CdHg2ZnTe4 (Pmm2)

The starting structure is that of MgCdTe2 (P-4m2), with half of the Cd replaced by Zn and Mg replaced by Hg in one ordered arrangement.

We optimised the atoms and lattice with plane-wave PBEsol in Quantum ESPRESSO, keeping the symmetry. We then ran r2SCAN+D3(BJ) (VASP) on the result. For comparison we relaxed it with the machine-learned potential SevenNet-0.

Computing times, on virtual CPUs of a shared server
Method | k-points | One run
PBEsol (Quantum ESPRESSO) | 6×3×4 | 2.4 min on 6 CPUs
r2SCAN+D3(BJ) (VASP) | 6×3×4 | not given
SevenNet-0 | n/a | under 1 s on 1 CPU
One run is the wall time to compute the 8-atom cell from scratch, at fixed geometry with those k-points, plus any analysis of its bands, orbitals and charges, which differs between methods.

Spin-orbit coupling is left out of the properties listed below, though the crystal holds Hg and Te.

Property | PBEsol | SevenNet-0 | r2SCAN+D3(BJ)
Band gap (eV) | 0.00 | n/a | 0.42
Formation energy (eV/atom) | −0.241 | −0.330 | n/a
Volume per atom (Å³) | 32.85 | 34.78 | n/a
Bulk modulus (GPa) | n/a | 36 | n/a

It has no band gap in PBEsol.

At 0 K, SevenNet-0 finds no imaginary vibration in a supercell of 32 atoms.

{"space_group": "Pmm2 (No. 25)", "abc_angstrom": [4.522, 9.075, 6.404], "angles": [90, 90, 90], "sites": [["Zn", "1b", 0, 0.5, 0.0022], ["Cd", "1a", 0, 0, 0.9996], ["Te", "1c", 0.5, 0, 0.7413], ["Te", "2g", 0, 0.2617, 0.2379], ["Te", "1d", 0.5, 0.5, 0.7798], ["Hg", "2h", 0.5, 0.2602, 0.5007]]}

Zn has 4 Te at 2.64 to 2.67 Å; Cd has 4 Te at 2.80 to 2.82 Å; Hg has 4 Te at 2.82 Å.